Relaxed structures: Ti2Ta2GeSi

One point defect at a time was put into Ti2Ta2GeSi: Ge vacancy; Kr interstitial. The perfect cell has 24 atoms. Its lattice was held, and the atoms relaxed.

A neutral Ge vacancy in Ti2Ta2GeSi (P4mm), 24-atom cell, relaxed in r2SCAN (VASP):
{"group": "I4mm", "cell": {"a": 7.233, "c": 14.546}, "sites": [["Ge", "2a", 0, 0, 0.8641], ["Ge", "4b", 0, 0.5, 0.3638], ["Si", "8c", 0.2495, 0.2495, 0.6296], ["Ta", "2a", 0, 0, 0.1891], ["Ta", "2a", 0, 0, 0.6797], ["Ta", "4b", 0, 0.5, 0.18], ["Ta", "8c", 0.2487, 0.2487, 0.3108], ["Ti", "8d", 0, 0.248, 0.4971], ["Ti", "8d", 0, 0.2521, 0.0004]]}

A neutral Ge vacancy in Ti2Ta2GeSi (P4mm), 24-atom cell, relaxed in PBEsol (VASP):
{"group": "I4mm", "cell": {"a": 7.179, "c": 14.482}, "sites": [["Ge", "2a", 0, 0, 0.864], ["Ge", "4b", 0, 0.5, 0.3642], ["Si", "8c", 0.2494, 0.2494, 0.6294], ["Ta", "2a", 0, 0, 0.1889], ["Ta", "2a", 0, 0, 0.6801], ["Ta", "4b", 0, 0.5, 0.1802], ["Ta", "8c", 0.2474, 0.2474, 0.3111], ["Ti", "8d", 0, 0.2476, 0.4972], ["Ti", "8d", 0, 0.2522, 0]]}

A neutral Kr interstitial in Ti2Ta2GeSi (P4mm), 24-atom cell, relaxed in r2SCAN (VASP):
25
Lattice="0 7.2333 0 -7.2333 0 0 3.6166 3.6166 7.273" pbc="T T T"
Ti -7.186 1.808 0.063
Kr -5.133 1.808 1.498
Si -1.922 5.425 1.695
Si -5.231 5.425 1.796
Si -1.771 1.808 1.873
Ta -0.049 4.029 2.538
Ta -0.049 6.821 2.538
Ta -3.446 3.716 2.662
Ta -3.446 7.134 2.662
Si 0.085 1.808 3.392
Ta -1.776 5.425 4.416
Ta 1.859 5.425 4.446
Ta -2.066 9.042 4.548
Ta 2.156 9.042 4.635
Ge 0.064 3.599 5.218
Ge 0.064 7.251 5.218
Ge -3.555 3.765 5.369
Ge -3.555 7.085 5.369
Ti 0.182 5.425 7.082
Ti -1.712 7.31 7.142
Ti 0.072 9.042 7.117
Ti -1.712 10.773 7.142
Ti 1.863 3.62 7.216
Ti 1.863 7.23 7.216
Ti -3.574 9.042 7.225

A neutral Kr interstitial in Ti2Ta2GeSi (P4mm), 24-atom cell, relaxed in PBEsol (VASP):
25
Lattice="0 7.1787 0 -7.1787 0 0 3.5894 3.5894 7.2412" pbc="T T T"
Ti -7.134 1.795 0.077
Kr -5.096 1.795 1.494
Si -1.924 5.384 1.685
Si -5.183 5.384 1.783
Si -1.767 1.795 1.861
Ta -0.048 4.004 2.518
Ta -0.048 6.764 2.518
Ta -3.435 3.674 2.656
Ta -3.435 7.095 2.656
Si 0.096 1.795 3.352
Ta -1.758 5.384 4.401
Ta 1.85 5.384 4.428
Ta -2.036 8.973 4.539
Ta 2.145 8.973 4.612
Ge 0.065 3.571 5.192
Ge 0.065 7.197 5.192
Ge -3.524 3.738 5.355
Ge -3.524 7.03 5.355
Ti 0.177 5.384 7.052
Ti -1.695 7.255 7.116
Ti 0.07 8.973 7.076
Ti -1.695 10.692 7.116
Ti 1.846 3.592 7.18
Ti 1.846 7.176 7.18
Ti -3.549 8.973 7.196
